Relaxed structures: MgHfPd2

In MgHfPd2, one Pd atom in 16 was replaced by Cu or Au. All runs used one cell of 32 atoms, in which the atoms and the lattice relaxed.

MgHfPd2 (P63/mmc), relaxed in HSE06:
{"group": "P6_3/mmc", "cell": {"a": 4.367, "c": 8.56}, "sites": [["Hf", "2d", "1/3", "2/3", 0.75], ["Mg", "2a", 0, 0, 0], ["Pd", "4f", "1/3", "2/3", 0.0898]]}

Cu substituting for Pd in MgHfPd2 (P63/mmc), 1 in 16, relaxed in r2SCAN:
{"group": "P3m1", "cell": {"a": 8.751, "c": 8.456}, "sites": [["Cu", "1b", "1/3", "2/3", 0.416], ["Hf", "1a", 0, 0, 0.2496], ["Hf", "1b", "1/3", "2/3", 0.7495], ["Hf", "3d", 0.3287, 0.1643, 0.7491], ["Hf", "3d", 0.5051, 0.0101, 0.2496], ["Mg", "1c", "2/3", "1/3", 0.5126], ["Mg", "1c", "2/3", "1/3", 0.9866], ["Mg", "3d", 0.1682, 0.3364, 0.494], ["Mg", "3d", 0.1683, 0.3366, 0.0047], ["Pd", "1a", 0, 0, 0.5874], ["Pd", "1a", 0, 0, 0.9112], ["Pd", "1b", "1/3", "2/3", 0.1092], ["Pd", "3d", 0.0026, 0.5013, 0.9099], ["Pd", "3d", 0.0051, 0.5025, 0.5868], ["Pd", "3d", 0.3343, 0.1671, 0.4108], ["Pd", "3d", 0.3348, 0.1674, 0.0876]]}

Cu substituting for Pd in MgHfPd2 (P63/mmc), 1 in 16, relaxed in PBEsol:
{"group": "P3m1", "cell": {"a": 8.73, "c": 8.363}, "sites": [["Cu", "1b", "1/3", "2/3", 0.5835], ["Hf", "1a", 0, 0, 0.7505], ["Hf", "1b", "1/3", "2/3", 0.2496], ["Hf", "3d", 0.3284, 0.1642, 0.2509], ["Hf", "3d", 0.5051, 0.0102, 0.7506], ["Mg", "1c", "2/3", "1/3", 0.0139], ["Mg", "1c", "2/3", "1/3", 0.4871], ["Mg", "3d", 0.1682, 0.3363, 0.9951], ["Mg", "3d", 0.1683, 0.3366, 0.5064], ["Pd", "1a", 0, 0, 0.0884], ["Pd", "1a", 0, 0, 0.4133], ["Pd", "1b", "1/3", "2/3", 0.8918], ["Pd", "3d", 0.0025, 0.5013, 0.0895], ["Pd", "3d", 0.0048, 0.5024, 0.4135], ["Pd", "3d", 0.3343, 0.1671, 0.5886], ["Pd", "3d", 0.3349, 0.1674, 0.9128]]}

Cu substituting for Pd in MgHfPd2 (P63/mmc), 1 in 16, relaxed in HSE06:
{"group": "P3m1", "cell": {"a": 8.759, "c": 8.488}, "sites": [["Cu", "1c", "2/3", "1/3", 0.4159], ["Hf", "1b", "1/3", "2/3", 0.2497], ["Hf", "1c", "2/3", "1/3", 0.7506], ["Hf", "3d", 0.17, 0.34, 0.7489], ["Hf", "3d", 0.319, 0.1595, 0.2491], ["Mg", "1a", 0, 0, 0.5148], ["Mg", "1a", 0, 0, 0.9826], ["Mg", "3d", 0.5017, 0.0034, 0.4937], ["Mg", "3d", 0.5018, 0.0037, 0.0061], ["Pd", "1b", "1/3", "2/3", 0.5868], ["Pd", "1b", "1/3", "2/3", 0.9117], ["Pd", "1c", "2/3", "1/3", 0.1093], ["Pd", "3d", 0.1659, 0.3318, 0.0869], ["Pd", "3d", 0.1663, 0.3325, 0.4111], ["Pd", "3d", 0.3363, 0.1682, 0.9104], ["Pd", "3d", 0.3377, 0.1688, 0.5868]]}

Au substituting for Pd in MgHfPd2 (P63/mmc), 1 in 16, relaxed in r2SCAN:
{"group": "P3m1", "cell": {"a": 8.763, "c": 8.51}, "sites": [["Au", "1b", "1/3", "2/3", 0.4096], ["Hf", "1a", 0, 0, 0.2503], ["Hf", "1b", "1/3", "2/3", 0.7525], ["Hf", "3d", 0.3323, 0.1662, 0.75], ["Hf", "3d", 0.5049, 0.0098, 0.2484], ["Mg", "1c", "2/3", "1/3", 0.5062], ["Mg", "1c", "2/3", "1/3", 0.9921], ["Mg", "3d", 0.1655, 0.331, 0.5011], ["Mg", "3d", 0.1669, 0.3339, 0.0016], ["Pd", "1a", 0, 0, 0.5902], ["Pd", "1a", 0, 0, 0.9117], ["Pd", "1b", "1/3", "2/3", 0.0887], ["Pd", "3d", 0.0007, 0.5004, 0.9099], ["Pd", "3d", 0.334, 0.167, 0.4103], ["Pd", "3d", 0.3343, 0.1672, 0.089], ["Pd", "3d", 0.5001, 0.0002, 0.5893]]}

Au substituting for Pd in MgHfPd2 (P63/mmc), 1 in 16, relaxed in PBEsol:
{"group": "P3m1", "cell": {"a": 8.745, "c": 8.41}, "sites": [["Au", "1b", "1/3", "2/3", 0.41], ["Hf", "1a", 0, 0, 0.2503], ["Hf", "1b", "1/3", "2/3", 0.7527], ["Hf", "3d", 0.3321, 0.1661, 0.75], ["Hf", "3d", 0.5048, 0.0096, 0.2484], ["Mg", "1c", "2/3", "1/3", 0.5066], ["Mg", "1c", "2/3", "1/3", 0.9914], ["Mg", "3d", 0.1655, 0.331, 0.501], ["Mg", "3d", 0.1669, 0.3338, 0.002], ["Pd", "1a", 0, 0, 0.5895], ["Pd", "1a", 0, 0, 0.9122], ["Pd", "1b", "1/3", "2/3", 0.0882], ["Pd", "3d", 0.0009, 0.5004, 0.9104], ["Pd", "3d", 0.3341, 0.167, 0.4109], ["Pd", "3d", 0.3344, 0.1672, 0.0883], ["Pd", "3d", 0.5001, 0.0002, 0.5886]]}

Au substituting for Pd in MgHfPd2 (P63/mmc), 1 in 16, relaxed in HSE06:
{"group": "P3m1", "cell": {"a": 8.77, "c": 8.535}, "sites": [["Au", "1b", "1/3", "2/3", 0.4095], ["Hf", "1a", 0, 0, 0.2506], ["Hf", "1b", "1/3", "2/3", 0.7521], ["Hf", "3d", 0.3316, 0.1658, 0.7499], ["Hf", "3d", 0.5057, 0.0114, 0.2487], ["Mg", "1c", "2/3", "1/3", 0.5081], ["Mg", "1c", "2/3", "1/3", 0.9904], ["Mg", "3d", 0.1655, 0.3309, 0.5006], ["Mg", "3d", 0.1671, 0.3342, 0.0023], ["Pd", "1a", 0, 0, 0.5898], ["Pd", "1a", 0, 0, 0.9123], ["Pd", "1b", "1/3", "2/3", 0.0886], ["Pd", "3d", 0.0002, 0.5001, 0.5888], ["Pd", "3d", 0.0007, 0.5003, 0.9101], ["Pd", "3d", 0.334, 0.167, 0.4106], ["Pd", "3d", 0.3345, 0.1672, 0.0886]]}
